Relaxed structures: ZrIBr2

One point defect at a time was put into ZrIBr2: Br vacancy (site 1 of 3); Br vacancy (site 3 of 3); Zr-on-I antisite. The perfect cell has 32 atoms. Its lattice was held, and the atoms relaxed.

ZrIBr2 (Amm2), relaxed in r2SCAN+D3(BJ):
{"group": "Amm2", "cell": {"a": 6.362, "b": 12.517, "c": 6.921}, "sites": [["Br", "2a", 0, 0, 0.6808], ["Br", "2b", 0.5, 0, 0.3113], ["Br", "4e", 0.5, 0.1477, 0.8353], ["I", "4d", 0, 0.1695, 0.1733], ["Zr", "4c", 0.2391, 0, 0.0001]]}

ZrIBr2 (Amm2), relaxed in rVV10:
{"group": "Amm2", "cell": {"a": 6.342, "b": 12.354, "c": 6.841}, "sites": [["Br", "2a", 0, 0, 0.6746], ["Br", "2b", 0.5, 0, 0.3243], ["Br", "4e", 0.5, 0.1552, 0.8285], ["I", "4d", 0, 0.1719, 0.1777], ["Zr", "4c", 0.2508, 0, 0.9991]]}

ZrIBr2 (Amm2), relaxed in r2SCAN+rVV10:
{"group": "Amm2", "cell": {"a": 6.354, "b": 12.436, "c": 6.889}, "sites": [["Br", "2a", 0, 0, 0.6792], ["Br", "2b", 0.5, 0, 0.313], ["Br", "4e", 0.5, 0.1488, 0.8344], ["I", "4d", 0, 0.1704, 0.1743], ["Zr", "4c", 0.2393, 0, 0]]}

A neutral Br vacancy (site 1 of 3) in ZrIBr2 (Amm2), 32-atom cell, relaxed in r2SCAN+D3(BJ):
{"group": "Amm2", "cell": {"a": 12.517, "b": 12.723, "c": 13.841}, "sites": [["Br", "2a", 0, 0, 0.6546], ["Br", "2b", 0.5, 0, 0.4113], ["Br", "2b", 0.5, 0, 0.9112], ["Br", "4d", 0, 0.246, 0.3336], ["Br", "4e", 0.5, 0.25, 0.096], ["Br", "8f", 0.1458, 0.2426, 0.0862], ["Br", "8f", 0.3522, 0.25, 0.3341], ["I", "4c", 0.1679, 0, 0.4163], ["I", "4c", 0.1693, 0, 0.9146], ["I", "4c", 0.33, 0, 0.6654], ["I", "4c", 0.3302, 0, 0.1651], ["Zr", "4d", 0, 0.1308, 0.4985], ["Zr", "4d", 0, 0.1333, 0.9871], ["Zr", "4e", 0.5, 0.1193, 0.7515], ["Zr", "4e", 0.5, 0.1194, 0.2517]]}

A neutral Br vacancy (site 1 of 3) in ZrIBr2 (Amm2), 32-atom cell, relaxed in rVV10:
{"group": "Amm2", "cell": {"a": 12.354, "b": 12.684, "c": 13.682}, "sites": [["Br", "2a", 0, 0, 0.6629], ["Br", "2b", 0.5, 0, 0.4128], ["Br", "2b", 0.5, 0, 0.9125], ["Br", "4d", 0, 0.2498, 0.3346], ["Br", "4e", 0.5, 0.2499, 0.0879], ["Br", "8f", 0.1497, 0.2435, 0.09], ["Br", "8f", 0.3454, 0.25, 0.8359], ["I", "4c", 0.1712, 0, 0.4114], ["I", "4c", 0.1753, 0, 0.9122], ["I", "4c", 0.3272, 0, 0.6617], ["I", "4c", 0.3274, 0, 0.1612], ["Zr", "4d", 0, 0.125, 0.9934], ["Zr", "4d", 0, 0.1252, 0.5006], ["Zr", "4e", 0.5, 0.1247, 0.2502], ["Zr", "4e", 0.5, 0.1249, 0.7501]]}

A neutral Br vacancy (site 1 of 3) in ZrIBr2 (Amm2), 32-atom cell, relaxed in r2SCAN+rVV10:
{"group": "Amm2", "cell": {"a": 12.436, "b": 12.709, "c": 13.778}, "sites": [["Br", "2a", 0, 0, 0.6554], ["Br", "2b", 0.5, 0, 0.4121], ["Br", "2b", 0.5, 0, 0.912], ["Br", "4d", 0, 0.2465, 0.3332], ["Br", "4e", 0.5, 0.25, 0.5951], ["Br", "8f", 0.1473, 0.243, 0.0866], ["Br", "8f", 0.351, 0.25, 0.8345], ["I", "4c", 0.1687, 0, 0.4156], ["I", "4c", 0.1702, 0, 0.9141], ["I", "4c", 0.329, 0, 0.6649], ["I", "4c", 0.3292, 0, 0.1645], ["Zr", "4d", 0, 0.1309, 0.4986], ["Zr", "4d", 0, 0.1331, 0.9879], ["Zr", "4e", 0.5, 0.1193, 0.7515], ["Zr", "4e", 0.5, 0.1195, 0.2517]]}

A neutral Br vacancy (site 3 of 3) in ZrIBr2 (Amm2), 32-atom cell, relaxed in r2SCAN+D3(BJ):
31
Lattice="-6.3617 0 6.9206 -6.3617 0 -6.9206 0 -12.5175 0" pbc="T T T"
Br -6.298 -12.445 -4.755
I -6.361 -4.161 -4.705
I -6.357 -8.412 -4.603
Zr -7.88 -6.26 -3.464
Zr -4.843 -6.264 -3.458
Br -9.542 -8.089 -2.306
Br -3.181 -8.096 -2.293
Br -9.542 -4.396 -2.344
Br -3.181 -4.406 -2.332
Br -3.181 -12.248 -2.18
Br -9.542 -0.285 -2.193
Br -6.365 -6.231 -1.251
I -6.231 -2.132 -1.316
I -6.6 -10.397 -1.067
Zr -11.199 -0.222 -0.058
Zr -7.886 -0.222 -0.058
Zr -4.823 -12.461 -0.028
Zr -1.539 -12.461 -0.028
Br -3.181 -10.595 1.125
Br -3.181 -1.767 1.136
Br -9.542 -6.284 1.308
Br -3.181 -6.29 1.304
Br -9.542 -1.8 1.371
Br -6.425 -12.445 2.166
I -6.362 -4.161 2.216
I -6.366 -8.412 2.318
Zr -7.88 -6.264 3.462
Zr -4.843 -6.26 3.456
I -6.492 -2.132 5.605
Br -6.358 -6.231 5.67
I -6.124 -10.397 5.853

A neutral Br vacancy (site 3 of 3) in ZrIBr2 (Amm2), 32-atom cell, relaxed in rVV10:
31
Lattice="-6.3422 0 6.841 -6.3422 0 -6.841 0 -12.3537 0" pbc="T T T"
I -6.345 -4.073 -4.674
Br -6.249 -12.263 -4.648
I -6.331 -8.324 -4.588
Zr -7.927 -6.177 -3.417
Zr -4.757 -6.18 -3.41
Br -9.513 -4.255 -2.261
Br -9.513 -0.226 -2.264
Br -3.171 -12.117 -2.219
Br -9.513 -8.078 -2.238
Br -3.171 -8.077 -2.212
Br -3.171 -4.263 -2.247
I -6.241 -2.144 -1.307
Br -6.347 -6.157 -1.19
I -6.548 -10.212 -1.096
Zr -11.108 -0.183 -0.055
Zr -7.919 -0.183 -0.055
Zr -4.768 -12.3 -0.012
Zr -1.574 -12.3 -0.012
Br -3.171 -10.392 1.174
Br -9.513 -6.187 1.208
Br -3.171 -6.208 1.202
Br -3.171 -1.83 1.172
Br -9.513 -1.916 1.319
Br -6.435 -12.263 2.193
I -6.339 -4.073 2.167
I -6.354 -8.324 2.253
Zr -7.927 -6.18 3.431
Zr -4.757 -6.177 3.424
I -6.443 -2.144 5.534
I -6.137 -10.212 5.745
Br -6.338 -6.157 5.651

A neutral Br vacancy (site 3 of 3) in ZrIBr2 (Amm2), 32-atom cell, relaxed in r2SCAN+rVV10:
31
Lattice="-6.3544 0 6.8888 -6.3544 0 -6.8888 0 -12.436 0" pbc="T T T"
Br -6.292 -12.365 -4.72
I -6.354 -4.12 -4.689
I -6.35 -8.367 -4.588
Zr -7.874 -6.218 -3.449
Zr -4.835 -6.221 -3.442
Br -3.177 -8.056 -2.276
Br -9.532 -8.05 -2.293
Br -9.532 -4.352 -2.327
Br -3.177 -4.362 -2.314
Br -3.177 -12.177 -2.179
Br -9.532 -0.268 -2.192
I -6.23 -2.129 -1.313
Br -6.358 -6.192 -1.234
I -6.581 -10.318 -1.073
Zr -11.185 -0.215 -0.055
Zr -7.878 -0.215 -0.055
Zr -4.815 -12.384 -0.025
Zr -1.539 -12.384 -0.025
Br -3.177 -10.517 1.13
Br -3.177 -1.775 1.138
Br -9.532 -6.24 1.29
Br -3.177 -6.247 1.285
Br -9.532 -1.808 1.362
Br -6.417 -12.365 2.169
I -6.355 -4.12 2.2
I -6.359 -8.367 2.301
Zr -7.874 -6.221 3.447
Zr -4.835 -6.218 3.44
I -6.478 -2.129 5.575
Br -6.35 -6.192 5.654
I -6.128 -10.318 5.816

A neutral Zr-on-I antisite in ZrIBr2 (Amm2), 32-atom cell, relaxed in r2SCAN+D3(BJ):
32
Lattice="-6.3617 0 6.9206 -6.3617 0 -6.9206 0 -12.5175 0" pbc="T T T"
Br -6.362 -12.376 -4.906
I -6.362 -4.452 -4.695
I -6.362 -9.026 -3.432
Zr -7.886 -6.44 -3.302
Zr -4.837 -6.44 -3.302
Br -9.546 -12.272 -2.351
Br -3.177 -12.272 -2.351
Br -9.513 -4.456 -2.402
Br -3.21 -4.456 -2.402
Br -9.705 -8.113 -2.112
Br -3.018 -8.113 -2.112
I -6.362 -2.116 -1.591
Br -6.362 -6.196 -1.072
Zr -6.362 -9.98 -0.443
Zr -7.821 -0.05 -0.202
Zr -4.902 -0.05 -0.202
Zr -11.027 -12.329 -0.143
Zr -1.696 -12.329 -0.143
Br -9.046 -10.334 0.689
Br -3.677 -10.334 0.689
Br -9.695 -1.733 1.072
Br -3.029 -1.733 1.072
Br -9.685 -6.665 1.4
Br -3.038 -6.665 1.4
Br -6.362 -0.539 2.029
I -6.362 -4.27 2.118
I -6.362 -8.507 2.295
Zr -7.89 -6.309 3.453
Zr -4.833 -6.309 3.453
Br -6.362 -6.078 5.633
I -6.362 -1.794 5.564
I -6.362 -10.064 6.03

A neutral Zr-on-I antisite in ZrIBr2 (Amm2), 32-atom cell, relaxed in rVV10:
32
Lattice="-6.3422 0 6.841 -6.3422 0 -6.841 0 -12.3537 0" pbc="T T T"
Br -6.342 -0.084 -4.713
I -6.342 -4.28 -4.6
I -6.342 -8.846 -3.929
Zr -7.928 -6.348 -3.299
Zr -4.756 -6.348 -3.299
Br -9.538 -12.079 -2.313
Br -3.146 -12.079 -2.313
Br -9.514 -4.383 -2.245
Br -3.17 -4.383 -2.245
Br -9.62 -8.202 -2.149
Br -3.064 -8.202 -2.149
I -6.342 -1.918 -1.374
Br -6.342 -6.291 -1.032
Zr -6.342 -9.421 -0.882
Zr -7.843 -12.05 -0.159
Zr -4.841 -12.05 -0.159
Zr -11.064 -12.295 -0.066
Zr -1.621 -12.295 -0.066
Br -9.507 -1.804 1.039
Br -3.178 -1.804 1.039
Br -9.548 -10.312 1.099
Br -3.137 -10.312 1.099
Br -9.629 -6.5 1.258
Br -3.056 -6.5 1.258
I -6.342 -8.49 2.091
I -6.342 -4.159 2.12
Br -6.342 -0.135 2.092
Zr -7.922 -6.26 3.395
Zr -4.763 -6.26 3.395
I -6.342 -2.019 5.495
Br -6.342 -6.159 5.614
I -6.342 -10.093 5.736

A neutral Zr-on-I antisite in ZrIBr2 (Amm2), 32-atom cell, relaxed in r2SCAN+rVV10:
32
Lattice="-6.3544 0 6.8888 -6.3544 0 -6.8888 0 -12.436 0" pbc="T T T"
Br -6.354 -12.325 -4.86
I -6.354 -4.393 -4.681
I -6.354 -8.966 -3.462
Zr -7.882 -6.388 -3.302
Zr -4.827 -6.388 -3.302
Br -9.499 -4.414 -2.374
Br -3.209 -4.414 -2.374
Br -9.539 -12.202 -2.345
Br -3.169 -12.202 -2.345
Br -9.688 -8.077 -2.118
Br -3.02 -8.077 -2.118
I -6.354 -2.123 -1.564
Br -6.354 -6.181 -1.068
Zr -6.354 -9.891 -0.458
Zr -7.814 -0.045 -0.198
Zr -4.895 -0.045 -0.198
Zr -11.016 -12.258 -0.129
Zr -1.693 -12.258 -0.129
Br -9.06 -10.265 0.705
Br -3.649 -10.265 0.705
Br -9.673 -1.745 1.079
Br -3.036 -1.745 1.079
Br -9.667 -6.6 1.37
Br -3.042 -6.6 1.37
Br -6.354 -0.509 2.038
I -6.354 -4.219 2.107
I -6.354 -8.453 2.273
Zr -7.884 -6.26 3.435
Zr -4.825 -6.26 3.435
I -6.354 -1.81 5.547
Br -6.354 -6.04 5.616
I -6.354 -9.997 6.003
